Relaxed structures: ScNi4Au

A uniaxial stress strained ScNi4Au along [111]. Positive strain is tensile. The atoms and the rest of the lattice relaxed, so that the only stress is the imposed one.

ScNi4Au (F-43m), relaxed in SOGGA (VASP):
{"group": "F-43m", "cell": {"a": 6.703}, "sites": [["Au", "4c", 0.25, 0.25, 0.25], ["Ni", "16e", 0.1247, 0.1247, 0.6247], ["Sc", "4a", 0, 0, 0]]}

ScNi4Au (F-43m), relaxed in rVV10 (Quantum ESPRESSO):
{"group": "F-43m", "cell": {"a": 6.832}, "sites": [["Au", "4c", 0.25, 0.25, 0.25], ["Ni", "16e", 0.1248, 0.1248, 0.6248], ["Sc", "4a", 0, 0, 0]]}

ScNi4Au (F-43m), relaxed in r2SCAN+SOC (our DFT code):
{"group": "F-43m", "cell": {"a": 6.749}, "sites": [["Au", "4c", 0.25, 0.25, 0.25], ["Ni", "16e", 0.1246, 0.1246, 0.6246], ["Sc", "4a", 0, 0, 0]]}

ScNi4Au (F-43m), relaxed in rev-vdW-DF2 (CP2K):
{"group": "F-43m", "cell": {"a": 6.771}, "sites": [["Au", "4d", 0.25, 0.25, 0.75], ["Ni", "16e", 0.1248, 0.1248, 0.3752], ["Sc", "4a", 0, 0, 0]]}

ScNi4Au (F-43m), +1.2% uniaxial strain along [111], relaxed in r2SCAN (our DFT code):
{"group": "R3m", "cell": {"a": 4.761, "c": 11.84}, "sites": [["Au", "3a", 0, 0, 0.7503], ["Ni", "3a", 0, 0, 0.3754], ["Ni", "9b", 0.1671, 0.3343, 0.2082], ["Sc", "3a", 0, 0, 0.9998]]}

ScNi4Au (F-43m), +1.2% uniaxial strain along [111], relaxed in PBEsol (our DFT code):
{"group": "R3m", "cell": {"a": 4.739, "c": 11.786}, "sites": [["Au", "3a", 0, 0, 0.7502], ["Ni", "3a", 0, 0, 0.3753], ["Ni", "9b", 0.167, 0.3341, 0.2082], ["Sc", "3a", 0, 0, 0.9998]]}

ScNi4Au (F-43m), +1.2% uniaxial strain along [111], relaxed in r2SCAN+SOC (our DFT code):
{"group": "R3m", "cell": {"a": 4.757, "c": 11.83}, "sites": [["Au", "3a", 0, 0, 0.2497], ["Ni", "3a", 0, 0, 0.6245], ["Ni", "9b", 0.0011, 0.5006, 0.1252], ["Sc", "3a", 0, 0, 0.0002]]}

ScNi4Au (F-43m), +2.4% uniaxial strain along [111], relaxed in r2SCAN (our DFT code):
{"group": "R3m", "cell": {"a": 4.746, "c": 11.98}, "sites": [["Au", "3a", 0, 0, 0.2494], ["Ni", "3a", 0, 0, 0.6246], ["Ni", "9b", 0.0009, 0.5005, 0.1252], ["Sc", "3a", 0, 0, 0.0004]]}

ScNi4Au (F-43m), +2.4% uniaxial strain along [111], relaxed in PBEsol (our DFT code):
{"group": "R3m", "cell": {"a": 4.724, "c": 11.926}, "sites": [["Au", "3a", 0, 0, 0.7505], ["Ni", "3a", 0, 0, 0.3753], ["Ni", "9b", 0.167, 0.3341, 0.2082], ["Sc", "3a", 0, 0, 0.9996]]}

ScNi4Au (F-43m), +2.4% uniaxial strain along [111], relaxed in r2SCAN+SOC (our DFT code):
{"group": "R3m", "cell": {"a": 4.742, "c": 11.971}, "sites": [["Au", "3a", 0, 0, 0.2494], ["Ni", "3a", 0, 0, 0.6245], ["Ni", "9b", 0.0011, 0.5005, 0.1252], ["Sc", "3a", 0, 0, 0.0004]]}

ScNi4Au (F-43m), +3.6% uniaxial strain along [111], relaxed in r2SCAN (our DFT code):
{"group": "R3m", "cell": {"a": 4.732, "c": 12.121}, "sites": [["Au", "3a", 0, 0, 0.7511], ["Ni", "3a", 0, 0, 0.3754], ["Ni", "9b", 0.1671, 0.3342, 0.2081], ["Sc", "3a", 0, 0, 0.9993]]}

ScNi4Au (F-43m), +3.6% uniaxial strain along [111], relaxed in PBEsol (our DFT code):
{"group": "R3m", "cell": {"a": 4.711, "c": 12.065}, "sites": [["Au", "3a", 0, 0, 0.7509], ["Ni", "3a", 0, 0, 0.3753], ["Ni", "9b", 0.167, 0.334, 0.2081], ["Sc", "3a", 0, 0, 0.9994]]}

ScNi4Au (F-43m), +3.6% uniaxial strain along [111], relaxed in SOGGA (VASP):
{"group": "R3m", "cell": {"a": 4.697, "c": 12.028}, "sites": [["Au", "3a", 0, 0, 0.751], ["Ni", "3a", 0, 0, 0.3754], ["Ni", "9b", 0.167, 0.3341, 0.2081], ["Sc", "3a", 0, 0, 0.9994]]}

ScNi4Au (F-43m), +3.6% uniaxial strain along [111], relaxed in rVV10 (Quantum ESPRESSO):
{"group": "R3m", "cell": {"a": 4.786, "c": 12.259}, "sites": [["Au", "3a", 0, 0, 0.2492], ["Ni", "3a", 0, 0, 0.6248], ["Ni", "9b", 0.0004, 0.5002, 0.1251], ["Sc", "3a", 0, 0, 0.0008]]}

ScNi4Au (F-43m), +3.6% uniaxial strain along [111], relaxed in r2SCAN+SOC (our DFT code):
{"group": "R3m", "cell": {"a": 4.728, "c": 12.111}, "sites": [["Au", "3a", 0, 0, 0.2489], ["Ni", "3a", 0, 0, 0.6245], ["Ni", "9b", 0.001, 0.5005, 0.1253], ["Sc", "3a", 0, 0, 0.0006]]}

ScNi4Au (F-43m), +3.6% uniaxial strain along [111], relaxed in HSE06 (our DFT code):
{"group": "R3m", "cell": {"a": 4.738, "c": 12.135}, "sites": [["Au", "3a", 0, 0, 0.7508], ["Ni", "3a", 0, 0, 0.3756], ["Ni", "9b", 0.1672, 0.3344, 0.2082], ["Sc", "3a", 0, 0, 0.9991]]}

ScNi4Au (F-43m), +3.6% uniaxial strain along [111], relaxed in rev-vdW-DF2 (CP2K):
{"group": "R3m", "cell": {"a": 4.744, "c": 12.15}, "sites": [["Au", "3a", 0, 0, 0.2493], ["Ni", "3a", 0, 0, 0.6247], ["Ni", "9b", 0.0005, 0.5003, 0.1251], ["Sc", "3a", 0, 0, 0.0007]]}

ScNi4Au (F-43m), +3.6% uniaxial strain along [111], other dimensions held, relaxed in r2SCAN (our DFT code):
{"group": "R3m", "cell": {"a": 4.776, "c": 12.121}, "sites": [["Au", "3a", 0, 0, 0.2491], ["Ni", "3a", 0, 0, 0.6246], ["Ni", "9b", 0.0009, 0.5004, 0.1252], ["Sc", "3a", 0, 0, 0.0005]]}

ScNi4Au (F-43m), +3.6% uniaxial strain along [111], other dimensions held, relaxed in PBEsol (our DFT code):
{"group": "R3m", "cell": {"a": 4.754, "c": 12.065}, "sites": [["Au", "3a", 0, 0, 0.7508], ["Ni", "3a", 0, 0, 0.3753], ["Ni", "9b", 0.167, 0.334, 0.2081], ["Sc", "3a", 0, 0, 0.9995]]}

ScNi4Au (F-43m), +3.6% uniaxial strain along [111], other dimensions held, relaxed in r2SCAN+SOC (our DFT code):
{"group": "R3m", "cell": {"a": 4.772, "c": 12.111}, "sites": [["Au", "3a", 0, 0, 0.7509], ["Ni", "3a", 0, 0, 0.3755], ["Ni", "9b", 0.1672, 0.3344, 0.208], ["Sc", "3a", 0, 0, 0.9995]]}
